Relaxed structures: ScPdSb

In ScPdSb, every Pd atom was replaced by Ni, Zn or Pt. Each began in the structure of ScPdSb, and the atoms and the lattice relaxed within its symmetry.

ScPdSb (F-43m), relaxed in PBEsol (VASP):
{"group": "F-43m", "cell": {"a": 6.294}, "sites": [["Pd", "4c", 0.25, 0.25, 0.25], ["Sb", "4a", 0, 0, 0], ["Sc", "4b", 0, 0, 0.5]]}

ScPdSb (F-43m), relaxed in WC (Quantum ESPRESSO):
{"group": "F-43m", "cell": {"a": 6.3}, "sites": [["Pd", "4c", 0.25, 0.25, 0.25], ["Sb", "4a", 0, 0, 0], ["Sc", "4b", 0, 0, 0.5]]}

ScPtSb (F-43m), relaxed in WC (Quantum ESPRESSO):
{"group": "F-43m", "cell": {"a": 6.319}, "sites": [["Pt", "4c", 0.25, 0.25, 0.25], ["Sb", "4a", 0, 0, 0], ["Sc", "4b", 0, 0, 0.5]]}

ScNiSb (F-43m), held on the lattice of ScPdSb, spin-polarized, relaxed in PBEsol (VASP):
{"group": "F-43m", "cell": {"a": 6.294}, "sites": [["Ni", "4c", 0.25, 0.25, 0.25], ["Sb", "4a", 0, 0, 0], ["Sc", "4b", 0, 0, 0.5]]}
